Relaxed structures: Hf4C3N

The amount of Zr in Hf4C3N was varied, by putting it in place of one Hf atom (next to 6 C) in cells of 32 and 8 atoms. In each cell the atoms and the lattice relaxed.

Hf4C3N (R-3m), relaxed in PBE (VASP):
{"group": "R-3m", "cell": {"a": 3.272, "c": 31.988}, "sites": [["C", "3b", 0, 0, 0.5], ["C", "6c", 0, 0, 0.2517], ["Hf", "6c", 0, 0, 0.1255], ["Hf", "6c", 0, 0, 0.3761], ["N", "3a", 0, 0, 0]]}

Hf4C3N (R-3m), relaxed in SCAN (VASP):
{"group": "R-3m", "cell": {"a": 3.246, "c": 31.746}, "sites": [["C", "3b", 0, 0, 0.5], ["C", "6c", 0, 0, 0.2518], ["Hf", "6c", 0, 0, 0.1256], ["Hf", "6c", 0, 0, 0.3762], ["N", "3a", 0, 0, 0]]}

Zr substituting for Hf (next to 6 C) in Hf4C3N (R-3m), 6.25% Zr, relaxed in PBE (VASP):
{"group": "R3m", "cell": {"a": 6.549, "c": 32.019}, "sites": [["C", "3a", 0, 0, 0], ["C", "3a", 0, 0, 0.2483], ["C", "3a", 0, 0, 0.7517], ["C", "9b", 0.0001, 0.5001, 0.7518], ["C", "9b", 0.0018, 0.5009, 0.0003], ["C", "9b", 0.1675, 0.3349, 0.5814], ["Hf", "3a", 0, 0, 0.1238], ["Hf", "3a", 0, 0, 0.3747], ["Hf", "3a", 0, 0, 0.876], ["Hf", "9b", 0, 0.5, 0.6255], ["Hf", "9b", 0, 0.5, 0.1238], ["Hf", "9b", 0.0001, 0.5, 0.8761], ["Hf", "9b", 0.1667, 0.3334, 0.7079], ["N", "3a", 0, 0, 0.5], ["N", "9b", 0.1668, 0.3336, 0.8332], ["Zr", "3a", 0, 0, 0.6255]]}

Zr substituting for Hf (next to 6 C) in Hf4C3N (R-3m), 25% Zr, relaxed in PBE (VASP):
8
Lattice="-3.2828 0 0 1.6414 -2.843 0 1.6414 0.9477 10.7058" pbc="T T T"
N 0 0 0.01
Hf -1.641 -0.948 1.376
C 0 -1.895 2.613
Hf 0 0 4.019
C -1.641 -0.948 5.321
Zr 0 -1.895 6.676
C 0 0 8.113
Hf 1.641 -0.948 9.342

Zr substituting for Hf (next to 6 C) in Hf4C3N (R-3m), 25% Zr, relaxed in SCAN (VASP):
8
Lattice="-3.2616 0 0 1.6308 -2.8246 0 1.6308 0.9415 10.6441" pbc="T T T"
N 0 0 0.013
Hf -1.631 -0.942 1.371
C 0 -1.883 2.588
Hf 0 0 3.994
C -1.631 -0.942 5.279
Zr 0 -1.883 6.637
C 0 0 8.082
Hf 1.631 -0.942 9.291
